Crystal record: IrCo2Pt (I-4m2)

The starting structure is that of Co (Fm-3m), with 1/4 of the Co replaced by Pt and 1/4 of the Co replaced by Ir in one ordered arrangement.

How was it computed?
We optimised the atoms and lattice with plane-wave PBEsol in Quantum ESPRESSO, keeping the symmetry. For comparison we relaxed it with the machine-learned potential SevenNet-l3i5.

Computing times, on virtual CPUs of a shared server
Method | k-points | One run
PBEsol (Quantum ESPRESSO) | 15×15×15 | 4.7 min on 8 CPUs
SevenNet-l3i5 | n/a | under 1 s on 1 CPU
One run is the wall time to compute the 4-atom cell from scratch, at fixed geometry with those k-points, plus any analysis of its bands, orbitals and charges, which differs between methods.

The density of states is a broadened average over interpolated bands, and can be 20% or more from the value at the Fermi level itself. The Fermi velocity is from interpolated bands, which at times puts it 10 to 20% too low. Bulk IrCo2Pt was computed with parallel spins. At its relaxed geometry under PBEsol, one antiparallel start ends about 55 meV per magnetic atom higher, and no other order was tried.

Where are the atoms?
The crystal is tetragonal (I-4m2). Its primitive cell in extended XYZ format, in Å:
4
Lattice="-1.837 1.837 3.7239 1.837 -1.837 3.7239 1.837 1.837 -3.7239" pbc="T T T"
Co 0 0 0
Co 0 1.837 1.862
Ir 0 0 3.724
Pt 1.837 0 1.862

What does the calculation predict?
Property | PBEsol | SevenNet-l3i5
Formation energy (eV/atom) | 0.040 | −0.042
Spin moment per atom (μB) | 0.89 | n/a
Volume per atom (Å³) | 12.57 | 13.04
Bulk modulus (GPa) | n/a | 270
Density of states at E_F (states/eV per atom) | 1.45 | n/a
Mean Fermi velocity (10⁵ m/s) | 2.7 | n/a

It has no band gap in PBEsol, and the states at the Fermi level are mainly Co d and Ir d. In GPAW, PBEsol gives a spin moment per atom of 0.79 μB.

What is known of its stability?
At 0 K, SevenNet-l3i5 finds no imaginary vibration in a supercell of 32 atoms. In PBEsol it is unstable against its elements.